Relaxed structures: NaNdS2

Biaxial strain was applied to NaNdS2 in the (0001) plane. Positive strain is tensile. Indices refer to the conventional cell of the ordered crystal (R-3m). On the cubic axes of the simpler crystal in which Na and Nd aren't told apart, (0001) is of the type {111}. The atoms and the rest of the lattice relaxed, so that the only stress is the imposed one.

NaNdS2 (R-3m), -1% biaxial strain in the (0001) plane, spin-polarized, relaxed in PBE:
{"group": "R-3m", "cell": {"a": 4.089, "c": 20.045}, "sites": [["Na", "3b", 0, 0, 0.5], ["Nd", "3a", 0, 0, 0], ["S", "6c", 0, 0, 0.2565]]}

NaNdS2 (R-3m), -0.5% biaxial strain in the (0001) plane, spin-polarized, relaxed in PBE:
{"group": "R-3m", "cell": {"a": 4.11, "c": 19.966}, "sites": [["Na", "3b", 0, 0, 0.5], ["Nd", "3a", 0, 0, 0], ["S", "6c", 0, 0, 0.2567]]}

NaNdS2 (R-3m), +0.5% biaxial strain in the (0001) plane, spin-polarized, relaxed in PBE:
{"group": "R-3m", "cell": {"a": 4.151, "c": 19.807}, "sites": [["Na", "3b", 0, 0, 0.5], ["Nd", "3a", 0, 0, 0], ["S", "6c", 0, 0, 0.257]]}

NaNdS2 (R-3m), +1% biaxial strain in the (0001) plane, spin-polarized, relaxed in PBE:
{"group": "R-3m", "cell": {"a": 4.172, "c": 19.726}, "sites": [["Na", "3b", 0, 0, 0.5], ["Nd", "3a", 0, 0, 0], ["S", "6c", 0, 0, 0.2572]]}

NaNdS2 (R-3m), +1% biaxial strain in the (0001) plane, other dimensions held, spin-polarized, relaxed in PBE:
{"group": "R-3m", "cell": {"a": 4.172, "c": 19.887}, "sites": [["Na", "3b", 0, 0, 0.5], ["Nd", "3a", 0, 0, 0], ["S", "6c", 0, 0, 0.2576]]}
